BeCdZn2S4 (R3m)

BeCdZn2S4 was built from MgCdZn2Te4 (R3m; itself made from ZnTe by substitution) by replacing Mg by Be, then replacing Te by S.

Method
Our DFT code relaxed the cell in r2SCAN, with our DFT code's soft PAW datasets, plane waves to 500 eV, Gaussian smearing of 0.02 eV. That geometry also served for the hybrid HSE06 (VASP). A copy was also relaxed with PBEsol (our DFT code).

Computing times, on virtual CPUs of a shared AMD EPYC server
Method | k-points | One run
r2SCAN (our DFT code) | 7×7×7 | 65 s on 1 CPU
PBEsol (our DFT code) | 7×7×7 | 37 s on 1 CPU
r2SCAN+D3(BJ)-ATM (our DFT code) | 7×7×7 | 37 s on 1 CPU
MGGAC (VASP) | 7×7×7 | not given
revM06 (VASP) | 4×4×4 | not given
HSE06 (VASP) | 4×4×4 | not given
One run is the wall time to compute the 8-atom cell from scratch, at fixed geometry with those k-points, plus any analysis of its bands, orbitals and charges, which differs between methods.

The formation energy's elemental references include the S8 molecule.

Structure
The crystal is trigonal (R3m). Its primitive cell in POSCAR format:
BeCdZn2S4
1.0
-3.7879 0 0
1.894 -3.2804 0
1.894 1.0935 12.6207
Be Zn Cd S
1 2 1 4
Direct
0.7481 0.874 0.6221
0.2625 0.1312 0.3937
0.2369 0.6184 0.8553
0.746 0.373 0.119
0.1408 0.0704 0.2111
0.6382 0.8191 0.4573
0.1141 0.5571 0.6712
0.6135 0.3068 0.9203

Be has 4 S at 2.08 to 2.27 Å; Zn has 4 S at 2.30 to 2.34 Å; Cd has 4 S at 2.48 to 2.51 Å.

Properties
Property | r2SCAN | HSE06 | PBEsol
Band gap (eV) | 2.26 | 2.89 | 1.71
Formation energy (eV/atom) | −0.939 | n/a | −0.782
Volume per atom (Å³) | 19.60 | n/a | 19.19
Mean static permittivity | 8.9 | n/a | 9.2
Bulk modulus (GPa) | n/a | n/a | 75
Harmonic-mean electron mass (m_e) | 0.232 | n/a | 0.198

In r2SCAN the gap is direct; the valence edge is mainly S p; the conduction edge is mainly S s, Zn s and Cd s. revM06 typically makes a semiconductor's gap 1.3 eV too wide. The hybrid revM06 in the program VASP disagrees on the band gap, giving 4.40 eV.

Stability
At 0 K, r2SCAN finds no imaginary vibration at the zone centre.